Relaxed structures: BaAgCrTe3

In BaAgCrTe3, one Ba atom in 4 was replaced by Na or Rb. All runs used one cell of 24 atoms, in which the atoms and the lattice relaxed.

BaAgCrTe3 (P21/m), spin-polarized, relaxed in r2SCAN:
{"group": "P2_1/m", "cell": {"a": 8.394, "b": 4.357, "c": 10.123, "beta": 106.89}, "sites": [["Ag", "2e", 0.0735, 0.25, 0.0889], ["Ba", "2e", 0.2216, 0.25, 0.7751], ["Cr", "2e", 0.3273, 0.75, 0.3508], ["Te", "2e", 0.1149, 0.25, 0.3748], ["Te", "2e", 0.2807, 0.75, 0.0587], ["Te", "2e", 0.4545, 0.75, 0.6316]]}

BaAgCrTe3 (P21/m), spin-polarized, relaxed in r2SCANh:
{"group": "P2_1/m", "cell": {"a": 8.402, "b": 4.357, "c": 10.118, "beta": 106.95}, "sites": [["Ag", "2e", 0.0743, 0.25, 0.0893], ["Ba", "2e", 0.2215, 0.25, 0.7746], ["Cr", "2e", 0.3271, 0.75, 0.3508], ["Te", "2e", 0.1149, 0.25, 0.3751], ["Te", "2e", 0.2798, 0.75, 0.0578], ["Te", "2e", 0.4546, 0.75, 0.6319]]}

BaAgCrTe3 (P21/m), spin-polarized, relaxed in HSE06:
{"group": "P2_1/m", "cell": {"a": 8.369, "b": 4.353, "c": 10.112, "beta": 107.08}, "sites": [["Ag", "2e", 0.0762, 0.25, 0.0922], ["Ba", "2e", 0.222, 0.25, 0.775], ["Cr", "2e", 0.3261, 0.75, 0.3505], ["Te", "2e", 0.1151, 0.25, 0.3775], ["Te", "2e", 0.2798, 0.75, 0.0576], ["Te", "2e", 0.4554, 0.75, 0.6315]]}

Na substituting for Ba in BaAgCrTe3 (P21/m), 1 in 4, spin-polarized, relaxed in r2SCAN:
24
Lattice="0 8.5496 0 8.4186 -4.2748 0.0484 -5.4507 0 -9.7101" pbc="T T T"
Te -3.22 1.043 -9.118
Te -3.22 5.369 -9.118
Ag 3.382 -1.069 -8.797
Ag 3.353 3.206 -8.778
Ba 0.445 1.059 -7.482
Ba 0.445 5.354 -7.482
Cr 4.672 -3.197 -6.247
Cr 4.672 1.06 -6.247
Te -1.948 3.206 -6.126
Te -1.974 7.481 -6.102
Te 2.826 -1.069 -6.047
Te 2.814 3.206 -6.015
Te 0.113 1.033 -3.647
Te 0.113 5.379 -3.647
Te 4.854 -3.145 -3.497
Te 4.854 1.008 -3.497
Cr -1.709 3.206 -3.407
Cr -1.781 7.481 -3.393
Na 2.379 -1.069 -2.256
Ba 2.489 3.206 -2.223
Ag -0.272 1.043 -0.876
Ag -0.272 5.369 -0.876
Te 6.333 -1.069 -0.539
Te 6.266 3.206 -0.525

Na substituting for Ba in BaAgCrTe3 (P21/m), 1 in 4, spin-polarized, relaxed in PBEsol:
24
Lattice="0 8.4019 0 8.0446 -4.2009 -0.0214 -5.129 0 -9.552" pbc="T T T"
Te -2.965 1.023 -8.939
Te -2.965 5.278 -8.939
Ag 3.272 -1.05 -8.666
Ag 3.24 3.151 -8.632
Ba 0.437 1.037 -7.474
Ba 0.437 5.264 -7.474
Cr 4.469 -3.143 -6.239
Cr 4.469 1.043 -6.239
Te 2.684 -1.05 -5.957
Te -1.822 3.151 -6.009
Te -1.851 7.352 -5.979
Te 2.668 3.151 -5.918
Te 0.222 1.008 -3.647
Te 0.222 5.294 -3.647
Te 4.692 -3.086 -3.545
Te 4.692 0.986 -3.545
Cr -1.533 3.151 -3.345
Cr -1.625 7.352 -3.325
Na 2.365 -1.05 -2.107
Ba 2.466 3.151 -2.13
Ag -0.253 1.02 -0.925
Ag -0.253 5.282 -0.925
Te 5.991 -1.05 -0.649
Te 5.927 3.151 -0.624

Rb substituting for Ba in BaAgCrTe3 (P21/m), 1 in 4, spin-polarized, relaxed in r2SCAN:
24
Lattice="0 8.6085 0 8.5383 -4.3043 0.0081 -5.4779 0 -9.7237" pbc="T T T"
Te -3.317 1.096 -9.095
Te -3.317 5.36 -9.095
Ag 3.426 3.228 -8.855
Ag 3.381 -1.076 -8.841
Ba 0.515 1.075 -7.489
Ba 0.515 5.381 -7.489
Cr 4.787 -3.223 -6.298
Cr 4.787 1.07 -6.298
Te -1.948 7.532 -6.162
Te 2.923 -1.076 -6.074
Te -1.957 3.228 -6.15
Te 2.924 3.228 -6.068
Te 0.103 1.111 -3.655
Te 0.103 5.345 -3.655
Te 5.021 -3.256 -3.57
Te 5.021 1.104 -3.57
Cr -1.749 3.228 -3.427
Cr -1.716 7.532 -3.44
Rb 2.594 -1.076 -2.226
Ba 2.541 3.228 -2.236
Ag -0.327 1.075 -0.877
Ag -0.327 5.382 -0.877
Te 6.368 -1.076 -0.569
Te 6.376 3.228 -0.572

Rb substituting for Ba in BaAgCrTe3 (P21/m), 1 in 4, spin-polarized, relaxed in PBEsol:
24
Lattice="0 8.4605 0 8.1386 -4.2303 -0.0735 -5.1286 0 -9.57" pbc="T T T"
Te -3.015 1.069 -8.917
Te -3.015 5.276 -8.917
Ag 3.301 -1.058 -8.72
Ag 3.324 3.173 -8.716
Ba 0.488 1.056 -7.516
Ba 0.488 5.29 -7.516
Cr 4.567 -3.168 -6.297
Cr 4.567 1.053 -6.297
Te 2.764 -1.058 -6.006
Te -1.826 3.173 -6.022
Te 2.763 3.173 -5.992
Te -1.819 7.403 -6.031
Te 0.213 1.086 -3.655
Te 0.213 5.26 -3.655
Te 4.832 -3.193 -3.624
Te 4.832 1.077 -3.624
Cr -1.578 3.173 -3.356
Cr -1.553 7.403 -3.366
Rb 2.554 -1.058 -2.135
Ba 2.514 3.173 -2.137
Ag -0.282 1.053 -0.924
Ag -0.282 5.292 -0.924
Te 6.038 -1.058 -0.686
Te 6.033 3.173 -0.691
